Computed properties of SrCaSe4 (C2/m)

This crystal was modelled from SrCaO4 (C2/m) by replacing O by Se.

How was it computed?
VASP relaxed the cell in r2SCAN, with PBE PAW potentials (Ca_sv, Se, Sr_sv), a 520 eV cutoff, Gaussian smearing of 0.1 eV. A copy was also relaxed with PBEsol (VASP) and the machine-learned potential MACE-MPA-0.

Computing times, on virtual CPUs of a shared AMD EPYC server
Method | k-points | One run
r2SCAN (VASP) | 8×8×5 | not given
PBEsol (VASP) | 8×8×5 | not given
SCAN (GPAW) | 8×8×5 | 6.4 min on 8 CPUs
TASK (VASP) | 8×8×5 | not given
HSE06 (VASP) | 4×4×3 | not given
MACE-MPA-0 | n/a | under 1 s on 1 CPU
One run is the wall time to compute the 6-atom cell from scratch, at fixed geometry with those k-points, plus any analysis of its bands, orbitals and charges, which differs between methods.

The density of states is a broadened average over interpolated bands, and can be 20% or more from the value at the Fermi level itself.

Where are the atoms?
data_SrCaSe4
_symmetry_space_group_name_H-M 'C2/m'
_symmetry_Int_Tables_number 12
_cell_length_a 7.805
_cell_length_b 5.64
_cell_length_c 7.759
_cell_angle_alpha 90
_cell_angle_beta 92.83
_cell_angle_gamma 90
loop_
_atom_site_label
_atom_site_fract_x
_atom_site_fract_y
_atom_site_fract_z
Se1 0.1327 0 0.6162
Se2 0.6218 0 0.1356
Ca1 0 0.5 0.5
Sr1 0 0 0

What does the calculation predict?
Formation energy (eV/atom): r2SCAN gives −1.419, PBEsol gives −1.260, MACE-MPA-0 gives −1.265
Volume per atom (Å³): r2SCAN gives 28.43, PBEsol gives 27.49, MACE-MPA-0 gives 29.43
Bulk modulus (GPa): r2SCAN gives 47, PBEsol gives 48, MACE-MPA-0 gives 31
Density of states at E_F (states/eV per atom): r2SCAN gives 0.43, PBEsol gives 0.42
Shear modulus (GPa): r2SCAN gives 14, PBEsol gives 13, MACE-MPA-0 gives 10
Debye temperature from elasticity (K): r2SCAN gives 195, PBEsol gives 188, MACE-MPA-0 gives 164

It has no band gap in r2SCAN, and the states at the Fermi level are mainly Se p.

What is known of its stability?
At 0 K, MACE-MPA-0 finds no imaginary vibration in a supercell of 48 atoms.